Tetragonal BaAuLiGe2 from first principles

This crystal was derived from BaAuAgGe2 (I-4m2) by replacing Ag by Li.

Structure relaxed by r2SCAN in the program VASP. Relaxed separately: PBEsol (Quantum ESPRESSO), the machine-learned potential SevenNet-0 and TM (VASP).

Computing times, on virtual CPUs of a shared Intel Xeon server
Method | k-points | One run
r2SCAN (VASP) | 9×9×9 | not given
r2SCAN (GPAW) | 9×9×9 | 2.2 min on 8 CPUs
PBEsol (Quantum ESPRESSO) | 9×9×9 | not given
rSCAN (VASP) | 9×9×9 | not given
TM (VASP) | 9×9×9 | not given
SevenNet-0 | n/a | under 1 s on 1 CPU
One run is the wall time to compute the 5-atom cell from scratch, at fixed geometry with those k-points, plus any analysis of its bands, orbitals and charges, which differs between methods.

TM is Tao and Mo's meta-GGA, which comes from an expansion of the density matrix. The density of states is a broadened average over interpolated bands, and can be 20% or more from the value at the Fermi level itself.

The crystal is tetragonal (I-4m2). Its primitive cell in JSON:
{"lattice_angstrom": [[0.0, -4.5706, 0.0], [-4.5706, 0.0, 0.0], [2.2853, -2.2853, -5.3426]], "species": ["Ge", "Ge", "Li", "Ba", "Au"], "fractional": [[0.3824, 0.6176, 0.2351], [0.6176, 0.3824, 0.7649], [0.25, 0.25, 0.5], [0.0, 0.0, 0.0], [0.75, 0.75, 0.5]]}

At 0 K, SevenNet-0 finds no imaginary vibration in a supercell of 40 atoms.

Property | r2SCAN | PBEsol | SevenNet-0 | TM
Formation energy (eV/atom) | −0.578 | −0.550 | −0.573 | −0.525
Volume per atom (Å³) | 22.32 | 21.64 | 22.76 | 21.63
Bulk modulus (GPa) | n/a | n/a | 46 | n/a
Density of states at E_F (states/eV per atom) | 0.40 | 0.41 | n/a | 0.41

It has no band gap in r2SCAN.